Relaxed structures: YRu4Sn6

In YRu4Sn6, one Sn atom in 18 (site 1 of 2) was replaced by Si, In or Bi. All runs used one cell of 33 atoms, in which the atoms and the lattice relaxed.

YRu4Sn6 (I-42m), relaxed in r2SCAN+D3(BJ):
{"group": "I-42m", "cell": {"a": 6.836, "c": 9.761}, "sites": [["Ru", "8i", 0.174, 0.174, 0.5773], ["Sn", "4c", 0, 0.5, 0], ["Sn", "8i", 0.1747, 0.1747, 0.2935], ["Y", "2a", 0, 0, 0]]}

YRu4Sn6 (I-42m), relaxed in HSE06:
{"group": "I-42m", "cell": {"a": 6.828, "c": 9.766}, "sites": [["Ru", "8i", 0.1737, 0.1737, 0.5771], ["Sn", "4c", 0, 0.5, 0], ["Sn", "8i", 0.1751, 0.1751, 0.2937], ["Y", "2a", 0, 0, 0]]}

YRu4Sn6 (I-42m), relaxed in HISS:
{"group": "I-42m", "cell": {"a": 6.799, "c": 9.718}, "sites": [["Ru", "8i", 0.174, 0.174, 0.5773], ["Sn", "4c", 0, 0.5, 0], ["Sn", "8i", 0.1749, 0.1749, 0.2942], ["Y", "2a", 0, 0, 0]]}

Si substituting for Sn (site 1 of 2) in YRu4Sn6 (I-42m), 1 in 18, relaxed in r2SCAN:
{"group": "I222", "cell": {"a": 6.752, "b": 6.848, "c": 29.55}, "sites": [["Ru", "8k", 0.1707, 0.1717, 0.8076], ["Ru", "8k", 0.1769, 0.1766, 0.1406], ["Ru", "8k", 0.1916, 0.1725, 0.4759], ["Si", "2d", 0, 0.5, 0], ["Sn", "2b", 0, 0.5, 0.5], ["Sn", "4j", 0, 0.5, 0.1665], ["Sn", "4j", 0, 0.5, 0.3334], ["Sn", "8k", 0.1743, 0.1739, 0.9022], ["Sn", "8k", 0.1754, 0.171, 0.5682], ["Sn", "8k", 0.178, 0.1747, 0.2358], ["Y", "2a", 0, 0, 0], ["Y", "4i", 0, 0, 0.334]]}

Si substituting for Sn (site 1 of 2) in YRu4Sn6 (I-42m), 1 in 18, relaxed in PBEsol:
{"group": "I222", "cell": {"a": 6.702, "b": 6.806, "c": 29.451}, "sites": [["Ru", "8k", 0.1692, 0.1702, 0.8078], ["Ru", "8k", 0.1755, 0.1753, 0.1407], ["Ru", "8k", 0.1899, 0.1717, 0.476], ["Si", "2d", 0, 0.5, 0], ["Sn", "2b", 0, 0.5, 0.5], ["Sn", "4j", 0, 0.5, 0.1666], ["Sn", "4j", 0, 0.5, 0.3333], ["Sn", "8k", 0.1763, 0.1747, 0.9024], ["Sn", "8k", 0.177, 0.172, 0.5683], ["Sn", "8k", 0.1797, 0.176, 0.2361], ["Y", "2a", 0, 0, 0], ["Y", "4i", 0, 0, 0.3339]]}

Si substituting for Sn (site 1 of 2) in YRu4Sn6 (I-42m), 1 in 18, relaxed in r2SCAN+D3(BJ):
{"group": "I222", "cell": {"a": 6.721, "b": 6.818, "c": 29.432}, "sites": [["Ru", "8k", 0.1708, 0.1719, 0.8076], ["Ru", "8k", 0.1766, 0.1763, 0.1406], ["Ru", "8k", 0.1913, 0.1725, 0.4759], ["Si", "2d", 0, 0.5, 0], ["Sn", "2b", 0, 0.5, 0.5], ["Sn", "4j", 0, 0.5, 0.1665], ["Sn", "4j", 0, 0.5, 0.3334], ["Sn", "8k", 0.1749, 0.1741, 0.9022], ["Sn", "8k", 0.1756, 0.1712, 0.5683], ["Sn", "8k", 0.1785, 0.175, 0.2358], ["Y", "2a", 0, 0, 0], ["Y", "4i", 0, 0, 0.3337]]}

Si substituting for Sn (site 1 of 2) in YRu4Sn6 (I-42m), 1 in 18, relaxed in HSE06:
{"group": "I222", "cell": {"a": 6.706, "b": 6.813, "c": 29.469}, "sites": [["Ru", "8k", 0.1693, 0.1704, 0.8076], ["Ru", "8k", 0.1768, 0.1767, 0.1406], ["Ru", "8k", 0.1917, 0.173, 0.4759], ["Si", "2d", 0, 0.5, 0], ["Sn", "2b", 0, 0.5, 0.5], ["Sn", "4j", 0, 0.5, 0.1666], ["Sn", "4j", 0, 0.5, 0.3333], ["Sn", "8k", 0.1762, 0.1742, 0.9019], ["Sn", "8k", 0.1776, 0.1711, 0.568], ["Sn", "8k", 0.1788, 0.1752, 0.2361], ["Y", "2a", 0, 0, 0], ["Y", "4i", 0, 0, 0.3345]]}

In substituting for Sn (site 1 of 2) in YRu4Sn6 (I-42m), 1 in 18, relaxed in r2SCAN:
{"group": "I222", "cell": {"a": 6.874, "b": 6.886, "c": 29.329}, "sites": [["In", "2b", 0, 0.5, 0.5], ["Ru", "8k", 0.1732, 0.173, 0.8592], ["Ru", "8k", 0.1739, 0.1687, 0.5261], ["Ru", "8k", 0.1753, 0.1751, 0.1923], ["Sn", "2d", 0, 0.5, 0], ["Sn", "4j", 0, 0.5, 0.1666], ["Sn", "4j", 0, 0.5, 0.3332], ["Sn", "8k", 0.1733, 0.1733, 0.7645], ["Sn", "8k", 0.1736, 0.1801, 0.4317], ["Sn", "8k", 0.1756, 0.1756, 0.0977], ["Y", "2a", 0, 0, 0], ["Y", "4i", 0, 0, 0.334]]}

In substituting for Sn (site 1 of 2) in YRu4Sn6 (I-42m), 1 in 18, relaxed in PBEsol:
{"group": "I222", "cell": {"a": 6.827, "b": 6.84, "c": 29.226}, "sites": [["In", "2b", 0, 0.5, 0.5], ["Ru", "8k", 0.1721, 0.172, 0.859], ["Ru", "8k", 0.1725, 0.1678, 0.5259], ["Ru", "8k", 0.1735, 0.1733, 0.1921], ["Sn", "2d", 0, 0.5, 0], ["Sn", "4j", 0, 0.5, 0.1666], ["Sn", "4j", 0, 0.5, 0.3333], ["Sn", "8k", 0.1747, 0.1745, 0.7642], ["Sn", "8k", 0.175, 0.1813, 0.4315], ["Sn", "8k", 0.1765, 0.1765, 0.0975], ["Y", "2a", 0, 0, 0], ["Y", "4i", 0, 0, 0.3344]]}

In substituting for Sn (site 1 of 2) in YRu4Sn6 (I-42m), 1 in 18, relaxed in r2SCAN+D3(BJ):
{"group": "I222", "cell": {"a": 6.842, "b": 6.855, "c": 29.216}, "sites": [["In", "2b", 0, 0.5, 0.5], ["Ru", "8k", 0.1731, 0.173, 0.8592], ["Ru", "8k", 0.1739, 0.1689, 0.5261], ["Ru", "8k", 0.1751, 0.175, 0.1923], ["Sn", "2d", 0, 0.5, 0], ["Sn", "4j", 0, 0.5, 0.1666], ["Sn", "4j", 0, 0.5, 0.3333], ["Sn", "8k", 0.1737, 0.1736, 0.7644], ["Sn", "8k", 0.1739, 0.1804, 0.4316], ["Sn", "8k", 0.1759, 0.1758, 0.0977], ["Y", "2a", 0, 0, 0], ["Y", "4i", 0, 0, 0.3341]]}

In substituting for Sn (site 1 of 2) in YRu4Sn6 (I-42m), 1 in 18, relaxed in HSE06:
{"group": "I222", "cell": {"a": 6.837, "b": 6.847, "c": 29.227}, "sites": [["In", "2b", 0, 0.5, 0.5], ["Ru", "8k", 0.1728, 0.1726, 0.8591], ["Ru", "8k", 0.1732, 0.1676, 0.5261], ["Ru", "8k", 0.1752, 0.175, 0.1922], ["Sn", "2d", 0, 0.5, 0], ["Sn", "4j", 0, 0.5, 0.1666], ["Sn", "4j", 0, 0.5, 0.3333], ["Sn", "8k", 0.1737, 0.1804, 0.4315], ["Sn", "8k", 0.174, 0.174, 0.7646], ["Sn", "8k", 0.1761, 0.1765, 0.0977], ["Y", "2a", 0, 0, 0], ["Y", "4i", 0, 0, 0.3335]]}

Bi substituting for Sn (site 1 of 2) in YRu4Sn6 (I-42m), 1 in 18, relaxed in r2SCAN:
{"group": "I222", "cell": {"a": 6.878, "b": 6.888, "c": 29.403}, "sites": [["Bi", "2b", 0, 0.5, 0.5], ["Ru", "8k", 0.1738, 0.174, 0.1926], ["Ru", "8k", 0.1743, 0.172, 0.5259], ["Ru", "8k", 0.1744, 0.1739, 0.8591], ["Sn", "2d", 0, 0.5, 0], ["Sn", "4j", 0, 0.5, 0.1671], ["Sn", "4j", 0, 0.5, 0.3333], ["Sn", "8k", 0.1727, 0.1747, 0.0983], ["Sn", "8k", 0.1753, 0.1747, 0.7649], ["Sn", "8k", 0.1754, 0.1683, 0.4301], ["Y", "2a", 0, 0, 0], ["Y", "4i", 0, 0, 0.3315]]}

Bi substituting for Sn (site 1 of 2) in YRu4Sn6 (I-42m), 1 in 18, relaxed in PBEsol:
{"group": "I222", "cell": {"a": 6.833, "b": 6.844, "c": 29.291}, "sites": [["Bi", "2b", 0, 0.5, 0.5], ["Ru", "8k", 0.1726, 0.1728, 0.1924], ["Ru", "8k", 0.1728, 0.1723, 0.8589], ["Ru", "8k", 0.1728, 0.1707, 0.5258], ["Sn", "2d", 0, 0.5, 0], ["Sn", "4j", 0, 0.5, 0.1671], ["Sn", "4j", 0, 0.5, 0.3333], ["Sn", "8k", 0.1742, 0.176, 0.098], ["Sn", "8k", 0.1764, 0.1758, 0.7646], ["Sn", "8k", 0.1768, 0.1699, 0.4299], ["Y", "2a", 0, 0, 0], ["Y", "4i", 0, 0, 0.3316]]}

Bi substituting for Sn (site 1 of 2) in YRu4Sn6 (I-42m), 1 in 18, relaxed in r2SCAN+D3(BJ):
{"group": "I222", "cell": {"a": 6.847, "b": 6.858, "c": 29.284}, "sites": [["Bi", "2b", 0, 0.5, 0.5], ["Ru", "8k", 0.1737, 0.1739, 0.1926], ["Ru", "8k", 0.1742, 0.172, 0.5259], ["Ru", "8k", 0.1743, 0.1739, 0.8591], ["Sn", "2d", 0, 0.5, 0], ["Sn", "4j", 0, 0.5, 0.1671], ["Sn", "4j", 0, 0.5, 0.3333], ["Sn", "8k", 0.1731, 0.175, 0.0982], ["Sn", "8k", 0.1757, 0.175, 0.7648], ["Sn", "8k", 0.1758, 0.1686, 0.43], ["Y", "2a", 0, 0, 0], ["Y", "4i", 0, 0, 0.3315]]}

Bi substituting for Sn (site 1 of 2) in YRu4Sn6 (I-42m), 1 in 18, relaxed in HSE06:
{"group": "I222", "cell": {"a": 6.838, "b": 6.846, "c": 29.299}, "sites": [["Bi", "2b", 0, 0.5, 0.5], ["Ru", "8k", 0.1735, 0.1718, 0.5258], ["Ru", "8k", 0.1738, 0.1733, 0.859], ["Ru", "8k", 0.1739, 0.1741, 0.1925], ["Sn", "2d", 0, 0.5, 0], ["Sn", "4j", 0, 0.5, 0.167], ["Sn", "4j", 0, 0.5, 0.3333], ["Sn", "8k", 0.1736, 0.1754, 0.0983], ["Sn", "8k", 0.1757, 0.1752, 0.765], ["Sn", "8k", 0.1765, 0.1694, 0.4302], ["Y", "2a", 0, 0, 0], ["Y", "4i", 0, 0, 0.3315]]}

Bi substituting for Sn (site 1 of 2) in YRu4Sn6 (I-42m), 1 in 18, relaxed in HISS:
{"group": "I222", "cell": {"a": 6.81, "b": 6.818, "c": 29.159}, "sites": [["Bi", "2b", 0, 0.5, 0.5], ["Ru", "8k", 0.174, 0.1735, 0.8591], ["Ru", "8k", 0.1741, 0.1724, 0.5259], ["Ru", "8k", 0.1745, 0.1748, 0.1925], ["Sn", "2d", 0, 0.5, 0], ["Sn", "4j", 0, 0.5, 0.167], ["Sn", "4j", 0, 0.5, 0.3333], ["Sn", "8k", 0.1734, 0.1754, 0.0985], ["Sn", "8k", 0.1754, 0.1749, 0.7652], ["Sn", "8k", 0.1761, 0.1692, 0.4303], ["Y", "2a", 0, 0, 0], ["Y", "4i", 0, 0, 0.3314]]}
